Computed properties of TiSnTe (P3m1)

This crystal was modelled from TiSnS (P3m1; itself made from Ti2O by substitution) by replacing S by Te.

PBEsol: plane-wave DFT (our DFT code), gave the structure
MACE-MPA-0: machine-learned potential, relaxed for itself
r2SCAN: meta-GGA DFT (VASP), at the PBEsol geometry

Computing times, on virtual CPUs of a shared Intel Xeon (Granite Rapids) server
Method | k-points | One run
PBEsol (our DFT code) | 14×14×7 | 59 s on 1 CPU
r2SCAN (VASP) | 14×14×7 | not given
MACE-MPA-0 | n/a | under 1 s on 1 CPU
One run is the wall time to compute the 3-atom cell from scratch, at fixed geometry with those k-points, plus any analysis of its bands, orbitals and charges, which differs between methods.

The density of states is a broadened average over interpolated bands, and can be 20% or more from the value at the Fermi level itself. The Fermi velocity is from interpolated bands, which at times puts it 10 to 20% too low.

Property | Method and value
Formation energy (eV/atom) | PBEsol gives −0.340, MACE-MPA-0 gives −0.302
Volume per atom (Å³) | PBEsol gives 22.84, MACE-MPA-0 gives 23.89
Density of states at E_F (states/eV per atom) | PBEsol gives 0.62, r2SCAN gives 0.57
Highest phonon at Γ (cm⁻¹) | MACE-MPA-0 gives 255
Mean Fermi velocity (10⁵ m/s) | PBEsol gives 4.3, r2SCAN gives 4.7

It has no band gap in PBEsol, and the states at the Fermi level are mainly Ti d.

At 0 K, local-orbital PBE in the program CP2K finds no imaginary vibration at the zone centre, though MACE-MPA-0 finds almost no stiffness against one strain.

The crystal is trigonal (P3m1). Its primitive cell in extended XYZ format, in Å:
3
Lattice="3.4848 0 0 -1.7424 3.018 0 0 0 6.5141" pbc="T T T"
Te 0 0 0.293
Ti 1.742 1.006 2.081
Sn 0 2.012 4.14